Relaxed structures: Sr3Pt

In Sr3Pt, a fraction x of the Pt atoms was replaced by Ni. Every composition used one cell of 8 atoms with 2 of these sites, and the atoms and the lattice relaxed.

Sr3Pt (P6322), relaxed in vdW-DF3-opt1 (Quantum ESPRESSO):
{"group": "P6_322", "cell": {"a": 7.294, "c": 6.986}, "sites": [["Pt", "2d", "1/3", "2/3", 0.75], ["Sr", "6g", 0, 0.3406, 0.5]]}

Sr6NiPt (P312), relaxed in PBEsol (our DFT code):
{"group": "P312", "cell": {"a": 7.252, "c": 6.951}, "sites": [["Ni", "1d", "1/3", "2/3", 0.5], ["Pt", "1e", "2/3", "1/3", 0], ["Sr", "6l", 0.0022, 0.3443, 0.2517]]}

Sr6NiPt (P312), relaxed in vdW-DF3-opt1 (Quantum ESPRESSO):
{"group": "P312", "cell": {"a": 7.235, "c": 6.934}, "sites": [["Ni", "1d", "1/3", "2/3", 0.5], ["Pt", "1e", "2/3", "1/3", 0], ["Sr", "6l", 0.0029, 0.3429, 0.2522]]}

Sr6NiPt (P312), relaxed in r2SCAN+rVV10 (our DFT code):
{"group": "P312", "cell": {"a": 7.338, "c": 7.043}, "sites": [["Ni", "1d", "1/3", "2/3", 0.5], ["Pt", "1e", "2/3", "1/3", 0], ["Sr", "6l", 0.0014, 0.3442, 0.2513]]}

Sr6NiPt (P312), relaxed in HSE06 (our DFT code):
{"group": "P312", "cell": {"a": 7.412, "c": 7.098}, "sites": [["Ni", "1d", "1/3", "2/3", 0.5], ["Pt", "1e", "2/3", "1/3", 0], ["Sr", "6l", 0.0011, 0.3455, 0.2511]]}

Sr3Ni (P6322), relaxed in vdW-DF3-opt1 (Quantum ESPRESSO):
{"group": "P6_322", "cell": {"a": 7.175, "c": 6.874}, "sites": [["Ni", "2d", "1/3", "2/3", 0.75], ["Sr", "6g", 0, 0.3423, 0.5]]}
